Relaxed structures: TiO2

Biaxial strain was applied to TiO2 in the (010) plane. Positive strain is tensile. The atoms and the rest of the lattice relaxed, so that the only stress is the imposed one.

TiO2 (Pbcn), -1% biaxial strain in the (010) plane, relaxed in PBEsol (VASP):
{"group": "Pbcn", "cell": {"a": 4.496, "b": 5.556, "c": 4.837}, "sites": [["O", "8d", 0.2302, 0.1168, 0.4182], ["Ti", "4c", 0, 0.1746, 0.75]]}

TiO2 (Pbcn), -0.5% biaxial strain in the (010) plane, relaxed in PBEsol (VASP):
{"group": "Pbcn", "cell": {"a": 4.518, "b": 5.527, "c": 4.861}, "sites": [["O", "8d", 0.2293, 0.1175, 0.4185], ["Ti", "4c", 0, 0.1746, 0.75]]}

TiO2 (Pbcn), +0.5% biaxial strain in the (010) plane, relaxed in PBEsol (VASP):
{"group": "Pbcn", "cell": {"a": 4.564, "b": 5.47, "c": 4.91}, "sites": [["O", "8d", 0.2273, 0.1188, 0.4189], ["Ti", "4c", 0, 0.1744, 0.75]]}

TiO2 (Pbcn), +1% biaxial strain in the (010) plane, relaxed in PBEsol (VASP):
{"group": "Pbcn", "cell": {"a": 4.587, "b": 5.443, "c": 4.935}, "sites": [["O", "8d", 0.2263, 0.1196, 0.419], ["Ti", "4c", 0, 0.1742, 0.75]]}

TiO2 (Pbcn), +1% biaxial strain in the (010) plane, other dimensions held, relaxed in PBEsol (VASP):
{"group": "Pbcn", "cell": {"a": 4.587, "b": 5.498, "c": 4.935}, "sites": [["O", "8d", 0.2266, 0.1203, 0.4185], ["Ti", "4c", 0, 0.1743, 0.75]]}
